Relaxed structures: BiTaS4

In BiTaS4, one Bi atom in 4 was replaced by Ge, Sn or Pb. All runs used one cell of 24 atoms, in which the atoms and the lattice relaxed.

Ge substituting for Bi in BiTaS4 (P-6m2), 1 in 4, relaxed in PBE+D3(BJ) (VASP):
{"group": "P-6m2", "cell": {"a": 6.875, "c": 12.169}, "sites": [["Bi", "3j", 0.5015, 0.003, 0], ["Ge", "1a", 0, 0, 0], ["S", "2g", 0, 0, 0.378], ["S", "2h", "1/3", "2/3", 0.148], ["S", "6n", 0.0019, 0.5009, 0.3738], ["S", "6n", 0.292, 0.146, 0.1416], ["Ta", "1d", "1/3", "2/3", 0.5], ["Ta", "3k", 0.3409, 0.1704, 0.5]]}

Sn substituting for Bi in BiTaS4 (P-6m2), 1 in 4, relaxed in PBE+D3(BJ) (VASP):
{"group": "P-6m2", "cell": {"a": 6.94, "c": 12.007}, "sites": [["Bi", "3j", 0.0008, 0.5004, 0], ["S", "2g", 0, 0, 0.3772], ["S", "2h", "1/3", "2/3", 0.1517], ["S", "6n", 0.0019, 0.5009, 0.3731], ["S", "6n", 0.3157, 0.1579, 0.1456], ["Sn", "1a", 0, 0, 0], ["Ta", "1d", "1/3", "2/3", 0.5], ["Ta", "3k", 0.3426, 0.1713, 0.5]]}

Pb substituting for Bi in BiTaS4 (P-6m2), 1 in 4, relaxed in PBE+D3(BJ) (VASP) (doubtful):
{"group": "P-6m2", "cell": {"a": 6.94, "c": 12.111}, "sites": [["Bi", "3j", 0.0006, 0.5003, 0], ["Pb", "1a", 0, 0, 0], ["S", "2g", 0, 0, 0.3775], ["S", "2h", "1/3", "2/3", 0.1518], ["S", "6n", 0.0016, 0.5008, 0.3743], ["S", "6n", 0.3315, 0.1657, 0.1493], ["Ta", "1d", "1/3", "2/3", 0.5], ["Ta", "3k", 0.3411, 0.1705, 0.5]]}
